C4H14Br2CoN2O6 (P21/c)

This crystal was modelled from C4H14Cl2CoN2O6 (P21/c) by replacing Cl by Br.

How was it computed?
We optimised the atoms and lattice with plane-wave PBEsol in our DFT code, keeping the symmetry. For comparison we relaxed it with the hybrid HSE06 (our DFT code).

Computing times, on virtual CPUs of a shared AMD EPYC server
Method | k-points | One run
PBEsol (our DFT code) | 3×3×3 | 1.9 min on 2 CPUs
r2SCAN (our DFT code) | 3×3×3 | 2.1 min on 2 CPUs
HISS (our DFT code) | 3×3×3 | 2.9 min on 8 CPUs
HSE06 (our DFT code) | 3×3×3 | 5.9 min on 8 CPUs
PBEsol+DMFT (w2dynamics) | 6×4×4 | not given
One run is the wall time to compute the 58-atom cell from scratch, at fixed geometry with those k-points, plus any analysis of its bands, orbitals and charges, which differs between methods. Semilocal runs correct the energies, forces and stresses of HISS (our DFT code) and HSE06 (our DFT code) for a coarse k-mesh, and a single run's time leaves them out. DMFT's k-points and times are for primitive cells, which can have fewer atoms, and one run covers its bands and all the iterations of its loop.

The formation energy's elemental references include the Br2 molecule and diamond-cubic C. The HSE06 k-mesh is coarse, which can put its gap about 0.05 eV off. Bulk C4H14Br2CoN2O6 was computed with parallel spins. At its relaxed geometry under PBEsol, one antiparallel start ends within 15 meV per magnetic atom, so the true order is left open.

Where are the atoms?
Monoclinic, P21/c (No. 14), with a = 9.675 Å, b = 6.962 Å, c = 11.184 Å, β = 124.3°
H 4e (0.101, 0.298, 0.1738), 4e (0.178, 0.337, 0.0820), 4e (0.153, 0.760, 0.2152), 4e (0.223, 0.719, 0.1202), 4e (0.303, 0.256, 0.4426), 4e (0.425, 0.187, 0.3063), 4e (0.421, 0.800, 0.0260)
C 4e (0.381, 0.507, 0.0371), 4e (0.501, 0.170, 0.4253)
N 4e (0.390, 0.146, 0.4721)
O 4e (0.134, 0.233, 0.1149), 4e (0.186, 0.825, 0.1570), 4e (0.276, 0.519, 0.0697)
Br 4e (0.129, 0.512, 0.3499)
Co 2a (0, 0, 0)

What is known of its stability?
At 0 K, PBEsol finds no imaginary vibration at the zone centre.

What does the calculation predict?
Method | Band gap (eV) | Formation energy (eV/atom) | Spin moment per atom (μB) | Volume per atom (Å³)
PBEsol | 0.47 | −0.727 | 0.10 | 10.73
HSE06 | 4.75 | −0.775 | 0.10 | 11.87

In PBEsol the valence edge is mainly Co d; the conduction edge is mainly Co d. Local-orbital PBEsol in the program CP2K has no result, as it didn't converge within the allowed steps. Dynamical mean-field theory (PBEsol+DMFT in w2dynamics; U = 8.1 eV and J = 0.88 eV on Co d; a static U of 3 eV on Br p and 6 eV on N p and 8 eV on O p) describes the paramagnet at 600 K. Such results depend on U and J, and a gap is typically 0.6 eV off. The paramagnet is an insulator, whose states are 93% Co d just below the gap and 0% just above. It has a gap of about 3.2 eV and unscreened d moments of up to 2.9 μB.